Cubic Cu2TiO4 from first principles

This crystal was derived from Fe2TiO4 (Fd-3m) by replacing Fe by Cu.

The geometry is from r2SCAN (VASP, 520 eV cutoff) under symmetry constraints. Single-point runs followed with WC (GPAW). Values from PBEsol (VASP) and the machine-learned potential MACE-MPA-0 follow a separate relaxation.

Computing times, on virtual CPUs of a shared Intel Xeon server
Method | k-points | One run
r2SCAN (VASP) | 7×7×7 | not given
r2SCAN (GPAW) | 7×7×7 | 6.9 min on 8 CPUs
PBEsol (VASP) | 7×7×7 | not given
WC (GPAW) | 7×7×7 | 6.7 min on 6 CPUs
r2SCAN+rVV10 (VASP) | 7×7×7 | not given
MACE-MPA-0 | n/a | under 1 s on 1 CPU
One run is the wall time to compute the 14-atom cell from scratch, at fixed geometry with those k-points, plus any analysis of its bands, orbitals and charges, which differs between methods.

A machine-learned potential finds that this structure, once disturbed, distorts and gains at least 77 meV per atom. r2SCAN often misses the gap of magnetic compounds like this one. The density of states is a broadened average over interpolated bands, and can be 20% or more from the value at the Fermi level itself. Bulk Cu2TiO4 was computed with parallel spins. At its relaxed geometry under PBEsol, one antiparallel start ends about 35 meV per magnetic atom higher, and no other order was tried. A review of the runs doubts the spin moment per atom, density of states and formation energy from optB88-vdW (SIESTA), as the run may have ended in a false, metastable or unconverged electronic or spin state.

The crystal is cubic, Fd-3m (No. 227, origin choice 1), with a = 8.377 Å. Its sites are O 32e (0.127, 0.127, 0.373); Ti 8b (0, 0, 1/2); Cu 16c (0.125, 0.125, 0.125).

Property | Method and value
Formation energy (eV/atom) | r2SCAN gives −1.731, PBEsol gives −1.552
Spin moment per atom (μB) | r2SCAN gives 0.29, PBEsol gives 0.29, WC gives 0.28
Volume per atom (Å³) | r2SCAN gives 10.50, PBEsol gives 10.38, MACE-MPA-0 gives 10.73
Density of states within 0.4 eV of E_F (states/eV per atom) | r2SCAN gives 0.59, PBEsol gives 0.67, WC gives 0.67

It has no band gap in r2SCAN, and the states at the Fermi level are mainly Cu d. Local-orbital optB88-vdW in the program SIESTA disagrees on the density of states within 0.4 eV of E_F, giving 0.99 states/eV per atom.

At 0 K, MACE-MPA-0 finds it unstable against strain.